Ag3NO3S (R3c)

This crystal was derived from Ag3NO3Se (R3c) by replacing Se by S.

How was it computed?
Structure relaxed by HSE06 in our DFT code. Relaxed separately: r2SCAN (our DFT code), the hybrid PBE0+SOC (our DFT code) and the machine-learned potential MACE-MPA-0.

Computing times, on virtual CPUs of a shared AMD EPYC server
Method | k-points | One run
HSE06 (our DFT code) | 4×4×4 | 62 s on 4 CPUs
r2SCAN (our DFT code) | 4×4×4 | 43 s on 1 CPU
r2SCAN+rVV10 (our DFT code) | 4×4×4 | 20 s on 1 CPU
HLE17 (VASP) | 4×4×4 | not given
PBE0+SOC (our DFT code) | 3×3×3 | 2.4 min on 8 CPUs
MACE-MPA-0 | n/a | under 1 s on 1 CPU
One run is the wall time to compute the 16-atom cell from scratch, at fixed geometry with those k-points, plus any analysis of its bands, orbitals and charges, which differs between methods. Semilocal runs correct the energies, forces and stresses of PBE0+SOC (our DFT code) for a coarse k-mesh, and a single run's time leaves them out.

The formation energy's elemental references include the S8 molecule. PBE0 is a global hybrid on PBE. PBE0 typically makes a semiconductor's gap 0.5 eV too wide.

Where are the atoms?
Trigonal, R3c (No. 161, hexagonal axes), with a = 8.411 Å, c = 11.761 Å
N 6a (0, 0, 0.0865)
O 18b (0.0303, 0.1786, 0.2643)
S 6a (0, 0, 0.2194)
Ag 18b (0.0873, 0.2595, 0.0080)

S has 1 N at 1.56 and 3 O at 1.49 Å.

What does the calculation predict?
Property | HSE06 | r2SCAN | PBE0+SOC | MACE-MPA-0
Band gap (eV) | 2.83 | 1.80 | 3.57 | n/a
Formation energy (eV/atom) | −0.387 | −0.444 | n/a | −0.471
Volume per atom (Å³) | 15.01 | 14.15 | 14.92 | 15.16
Bulk modulus (GPa) | n/a | n/a | 27 | 27
Harmonic-mean electron mass (m_e) | n/a | 0.635 | n/a | n/a
Shear modulus (GPa) | n/a | n/a | 11 | 12
Debye temperature from elasticity (K) | n/a | n/a | 189 | 196

In HSE06 the gap is indirect.

What is known of its stability?
At 0 K, HSE06 finds no imaginary vibration at the zone centre.